Monoclinic Ni5Ge from first principles

The starting structure is a calculated one from the Alexandria database (agm003298984).

We optimised the atoms and lattice with plane-wave r2SCAN, keeping the symmetry. For comparison we relaxed it with the hybrid HSE06, PBEsol and the machine-learned potential MACE-MPA-0.

Computing times, on virtual CPUs of a shared AMD EPYC server
Method | k-points | One run
r2SCAN | 12×12×8 | 2 min on 2 CPUs
PBEsol | 12×12×8 | 2.7 min on 1 CPU
r2SCAN (second run) | 12×12×8 | 74 s on 2 CPUs
HSE06 | 10×10×7 | 2.1 min on 12 CPUs
MACE-MPA-0 | n/a | under 1 s on 1 CPU
One run is the wall time to compute the 6-atom cell from scratch, at fixed geometry with those k-points, plus any analysis of its bands, orbitals and charges, which differs between methods.

r2SCAN tends to overstate a metal's moments. HSE06 tends to make a metal's bands too wide and its moments too large, so a GGA is often nearer to measurement. The density of states is a broadened average over interpolated bands, and can be 20% or more from the value at the Fermi level itself. The spins were started parallel, and another order may lie lower.

The crystal is monoclinic (C2/m). Its primitive cell in extended XYZ format, in Å:
6
Lattice="3.8817 -1.7761 -0.0033 3.8817 1.7761 -0.0033 -1.4805 0 4.7294" pbc="T T T"
Ni 0 0 0
Ni 1.591 0 3.158
Ni 4.692 0 1.565
Ni 2.356 0 0.767
Ni 3.927 0 3.956
Ge -0.74 0 2.365

At 0 K, r2SCAN finds no imaginary vibration at the zone centre.

Formation energy (eV/atom): r2SCAN gives −0.121, PBEsol gives −0.195, MACE-MPA-0 gives −0.161
Spin moment per atom (μB): r2SCAN gives 0.30, HSE06 gives 0.55, PBEsol gives 0.10
Volume per atom (Å³): r2SCAN gives 10.87, PBEsol gives 10.74, MACE-MPA-0 gives 11.22
Bulk modulus (GPa): PBEsol gives 223, MACE-MPA-0 gives 193
Density of states at E_F (states/eV per atom): r2SCAN gives 0.93, HSE06 gives 0.30, PBEsol gives 1.32
Shear modulus (GPa): PBEsol gives 76, MACE-MPA-0 gives 68
Debye temperature from elasticity (K): PBEsol gives 431, MACE-MPA-0 gives 410

It has no band gap in r2SCAN, and the states at the Fermi level are mainly Ni d. It has none in HSE06 either.